Relaxed structures: Ga4PAs3

In Ga4PAs3, every Ga atom was replaced by Al or In. Each began in the structure of Ga4PAs3, and the atoms and the lattice relaxed within its symmetry.

Al4PAs3 (R3m), held on the lattice of Ga4PAs3, relaxed in PBEsol (VASP):
{"group": "R3m", "cell": {"a": 3.963, "c": 38.82}, "sites": [["Al", "3a", 0, 0, 0.0006], ["Al", "3a", 0, 0, 0.2494], ["Al", "3a", 0, 0, 0.4981], ["Al", "3a", 0, 0, 0.7519], ["As", "3a", 0, 0, 0.1864], ["As", "3a", 0, 0, 0.6888], ["As", "3a", 0, 0, 0.9376], ["P", "3a", 0, 0, 0.4373]]}
